Relaxed structures: Pd8Ge

One point defect at a time was put into Pd8Ge: Pd vacancy (next to 2 Ge and 10 Pd); Ge-on-Pd antisite (next to 2 Ge and 10 Pd); Pd vacancy (next to 1 Ge and 11 Pd). The perfect cell has 27 atoms. Its lattice was held, and the atoms relaxed.

A neutral Pd vacancy (next to 2 Ge and 10 Pd) in Pd8Ge (I4/mmm), 27-atom cell, relaxed in r2SCAN:
{"group": "Fmm2", "cell": {"a": 11.64, "b": 11.808, "c": 11.64}, "sites": [["Ge", "4a", 0, 0, 0.9953], ["Ge", "8c", 0, 0.1682, 0.5035], ["Pd", "4a", 0, 0, 0.3256], ["Pd", "8c", 0, 0.1586, 0.1573], ["Pd", "8c", 0, 0.1761, 0.8423], ["Pd", "8d", 0.1442, 0, 0.5054], ["Pd", "8d", 0.1559, 0, 0.8343], ["Pd", "8d", 0.1768, 0, 0.1652], ["Pd", "16e", 0.1559, 0.1674, 0.6658], ["Pd", "16e", 0.1673, 0.1635, 0.333], ["Pd", "16e", 0.1709, 0.1636, 0.0009]]}

A neutral Pd vacancy (next to 2 Ge and 10 Pd) in Pd8Ge (I4/mmm), 27-atom cell, relaxed in PBEsol:
{"group": "Fmm2", "cell": {"a": 11.555, "b": 11.704, "c": 11.555}, "sites": [["Ge", "4a", 0, 0, 0.9964], ["Ge", "8c", 0, 0.1675, 0.5026], ["Pd", "4a", 0, 0, 0.3277], ["Pd", "8c", 0, 0.1629, 0.1604], ["Pd", "8c", 0, 0.1702, 0.8389], ["Pd", "8d", 0.1486, 0, 0.5048], ["Pd", "8d", 0.161, 0, 0.834], ["Pd", "8d", 0.1726, 0, 0.1646], ["Pd", "16e", 0.1591, 0.1662, 0.666], ["Pd", "16e", 0.1659, 0.165, 0.3337], ["Pd", "16e", 0.1691, 0.1646, 0.0005]]}

A neutral Ge-on-Pd antisite (next to 2 Ge and 10 Pd) in Pd8Ge (I4/mmm), 27-atom cell, relaxed in r2SCAN:
{"group": "Fmm2", "cell": {"a": 11.64, "b": 11.808, "c": 11.64}, "sites": [["Ge", "4a", 0, 0, 0.0093], ["Ge", "4a", 0, 0, 0.6906], ["Ge", "8c", 0, 0.1811, 0.489], ["Pd", "4a", 0, 0, 0.3171], ["Pd", "8c", 0, 0.1573, 0.8406], ["Pd", "8c", 0, 0.1686, 0.1567], ["Pd", "8d", 0.1322, 0, 0.5069], ["Pd", "8d", 0.1704, 0, 0.1599], ["Pd", "8d", 0.1744, 0, 0.837], ["Pd", "16e", 0.1606, 0.1644, 0.6666], ["Pd", "16e", 0.1606, 0.1679, 0.3342], ["Pd", "16e", 0.1722, 0.1644, 0]]}

A neutral Ge-on-Pd antisite (next to 2 Ge and 10 Pd) in Pd8Ge (I4/mmm), 27-atom cell, relaxed in PBEsol:
{"group": "Fmm2", "cell": {"a": 11.555, "b": 11.704, "c": 11.555}, "sites": [["Ge", "4a", 0, 0, 0.0063], ["Ge", "4a", 0, 0, 0.6889], ["Ge", "8c", 0, 0.1793, 0.4904], ["Pd", "4a", 0, 0, 0.3201], ["Pd", "8c", 0, 0.1613, 0.8391], ["Pd", "8c", 0, 0.1672, 0.1584], ["Pd", "8d", 0.1376, 0, 0.5058], ["Pd", "8d", 0.1707, 0, 0.1614], ["Pd", "8d", 0.1715, 0, 0.837], ["Pd", "16e", 0.1607, 0.1651, 0.6662], ["Pd", "16e", 0.1625, 0.1672, 0.3338], ["Pd", "16e", 0.1713, 0.1645, 0.0002]]}

A neutral Pd vacancy (next to 1 Ge and 11 Pd) in Pd8Ge (I4/mmm), 27-atom cell, relaxed in r2SCAN:
{"group": "Imm2", "cell": {"a": 8.231, "b": 11.808, "c": 8.231}, "sites": [["Ge", "2a", 0, 0, 0.9999], ["Ge", "4d", 0, 0.333, 0.9996], ["Pd", "2a", 0, 0, 0.3243], ["Pd", "4c", 0.1651, 0.5, 0.8354], ["Pd", "4c", 0.166, 0.5, 0.1625], ["Pd", "4c", 0.1676, 0.5, 0.5038], ["Pd", "4d", 0, 0.3294, 0.6759], ["Pd", "4d", 0, 0.3349, 0.3343], ["Pd", "8e", 0.1612, 0.1578, 0.8338], ["Pd", "8e", 0.1648, 0.1709, 0.1626], ["Pd", "8e", 0.1671, 0.1643, 0.4995]]}

A neutral Pd vacancy (next to 1 Ge and 11 Pd) in Pd8Ge (I4/mmm), 27-atom cell, relaxed in PBEsol:
{"group": "Imm2", "cell": {"a": 8.171, "b": 11.704, "c": 8.171}, "sites": [["Ge", "2a", 0, 0, 0.9985], ["Ge", "4d", 0, 0.3328, 0.9998], ["Pd", "2a", 0, 0, 0.3283], ["Pd", "4c", 0.1653, 0.5, 0.8353], ["Pd", "4c", 0.1668, 0.5, 0.1632], ["Pd", "4c", 0.1676, 0.5, 0.5026], ["Pd", "4d", 0, 0.3301, 0.6734], ["Pd", "4d", 0, 0.3346, 0.3334], ["Pd", "8e", 0.1618, 0.1595, 0.8335], ["Pd", "8e", 0.1651, 0.1696, 0.1636], ["Pd", "8e", 0.1669, 0.1646, 0.5001]]}
